Relaxed structures: W4S3Se5

Biaxial strain was applied to W4S3Se5 in the (100) plane. Positive strain is tensile. Indices refer to the conventional cell of the ordered crystal (Cm). On the hexagonal axes of the simpler crystal in which S and Se aren't told apart, (100) is of the type {0001}. The atoms and the rest of the lattice relaxed, so that the only stress is the imposed one.

W4S3Se5 (Cm), relaxed in PBE+D3(BJ) (VASP):
{"group": "Cm", "cell": {"a": 25.719, "b": 3.232, "c": 5.595, "beta": 102.55}, "sites": [["S", "2a", 0.0634, 0, 0.7303], ["S", "2a", 0.3106, 0, 0.644], ["S", "2a", 0.3107, 0.5, 0.1438], ["Se", "2a", 0.0569, 0.5, 0.2236], ["Se", "2a", 0.1922, 0.5, 0.3584], ["Se", "2a", 0.1934, 0, 0.8607], ["Se", "2a", 0.4401, 0.5, 0.274], ["Se", "2a", 0.4402, 0, 0.7725], ["W", "2a", 0.1246, 0.5, 0.9549], ["W", "2a", 0.1246, 0, 0.4612], ["W", "2a", 0.3717, 0.5, 0.5385], ["W", "2a", 0.3719, 0, 0.0382]]}

W4S3Se5 (Cm), -1.5% biaxial strain in the (100) plane, relaxed in PBE+D3(BJ) (VASP):
{"group": "Cm", "cell": {"a": 25.836, "b": 3.183, "c": 5.512, "beta": 102.3}, "sites": [["S", "2a", 0.0631, 0, 0.73], ["S", "2a", 0.3102, 0, 0.6436], ["S", "2a", 0.3103, 0.5, 0.1434], ["Se", "2a", 0.0565, 0.5, 0.2233], ["Se", "2a", 0.1926, 0.5, 0.3589], ["Se", "2a", 0.1937, 0, 0.8609], ["Se", "2a", 0.4404, 0.5, 0.2743], ["Se", "2a", 0.4406, 0, 0.7728], ["W", "2a", 0.1246, 0.5, 0.9554], ["W", "2a", 0.1246, 0, 0.4608], ["W", "2a", 0.3717, 0.5, 0.5384], ["W", "2a", 0.3718, 0, 0.0381]]}

W4S3Se5 (Cm), -0.75% biaxial strain in the (100) plane, relaxed in PBE+D3(BJ) (VASP):
{"group": "Cm", "cell": {"a": 25.778, "b": 3.208, "c": 5.553, "beta": 102.43}, "sites": [["S", "2a", 0.1895, 0, 0.8564], ["S", "2a", 0.1896, 0.5, 0.3562], ["S", "2a", 0.4368, 0.5, 0.2699], ["Se", "2a", 0.0596, 0.5, 0.2273], ["Se", "2a", 0.0598, 0, 0.7258], ["Se", "2a", 0.3065, 0.5, 0.1392], ["Se", "2a", 0.3076, 0, 0.6414], ["Se", "2a", 0.4433, 0, 0.7766], ["W", "2a", 0.1282, 0.5, 0.9619], ["W", "2a", 0.1283, 0, 0.4615], ["W", "2a", 0.3754, 0.5, 0.539], ["W", "2a", 0.3754, 0, 0.0449]]}

W4S3Se5 (Cm), +0.75% biaxial strain in the (100) plane, relaxed in PBE+D3(BJ) (VASP):
{"group": "Cm", "cell": {"a": 25.662, "b": 3.256, "c": 5.637, "beta": 102.68}, "sites": [["S", "2a", 0.1891, 0, 0.856], ["S", "2a", 0.1892, 0.5, 0.3559], ["S", "2a", 0.4365, 0.5, 0.2695], ["Se", "2a", 0.0599, 0.5, 0.2277], ["Se", "2a", 0.0601, 0, 0.7262], ["Se", "2a", 0.3068, 0.5, 0.1394], ["Se", "2a", 0.3081, 0, 0.6419], ["Se", "2a", 0.4429, 0, 0.7762], ["W", "2a", 0.1281, 0.5, 0.9618], ["W", "2a", 0.1283, 0, 0.4615], ["W", "2a", 0.3754, 0.5, 0.5385], ["W", "2a", 0.3755, 0, 0.0454]]}

W4S3Se5 (Cm), +1.5% biaxial strain in the (100) plane, relaxed in PBE+D3(BJ) (VASP):
{"group": "Cm", "cell": {"a": 25.607, "b": 3.28, "c": 5.679, "beta": 102.8}, "sites": [["S", "2a", 0.0637, 0, 0.7306], ["S", "2a", 0.311, 0, 0.6443], ["S", "2a", 0.3111, 0.5, 0.1441], ["Se", "2a", 0.0573, 0.5, 0.224], ["Se", "2a", 0.1917, 0.5, 0.3579], ["Se", "2a", 0.1931, 0, 0.8605], ["Se", "2a", 0.4397, 0.5, 0.2737], ["Se", "2a", 0.4399, 0, 0.7722], ["W", "2a", 0.1245, 0.5, 0.9544], ["W", "2a", 0.1246, 0, 0.4617], ["W", "2a", 0.3717, 0.5, 0.5385], ["W", "2a", 0.3719, 0, 0.0382]]}

W4S3Se5 (Cm), +1.5% biaxial strain in the (100) plane, other dimensions held, relaxed in PBE+D3(BJ) (VASP):
{"group": "Cm", "cell": {"a": 25.737, "b": 3.28, "c": 5.679, "beta": 102.74}, "sites": [["S", "2a", 0.064, 0, 0.731], ["S", "2a", 0.3113, 0, 0.6447], ["S", "2a", 0.3114, 0.5, 0.1445], ["Se", "2a", 0.0576, 0.5, 0.2242], ["Se", "2a", 0.1914, 0.5, 0.3575], ["Se", "2a", 0.1927, 0, 0.8601], ["Se", "2a", 0.4394, 0.5, 0.2733], ["Se", "2a", 0.4396, 0, 0.7719], ["W", "2a", 0.1245, 0.5, 0.9544], ["W", "2a", 0.1246, 0, 0.4617], ["W", "2a", 0.3717, 0.5, 0.5385], ["W", "2a", 0.3719, 0, 0.0382]]}
